Relaxed structures: FeCoSe3

In FeCoSe3, every Co atom was replaced by Al, Mn or Ir. Each began in the structure of FeCoSe3, and the atoms and the lattice relaxed within its symmetry.

FeIrSe3 (Cmc21), held on the lattice of FeCoSe3, relaxed in PBEsol (GPAW):
{"group": "Cmc2_1", "cell": {"a": 3.466, "b": 18.301, "c": 4.842}, "sites": [["Fe", "4a", 0, 0.3233, 0.9929], ["Ir", "4a", 0, 0.0247, 0.9988], ["Se", "4a", 0, 0.1377, 0.7681], ["Se", "4a", 0, 0.2138, 0.2094], ["Se", "4a", 0, 0.4371, 0.8122]]}
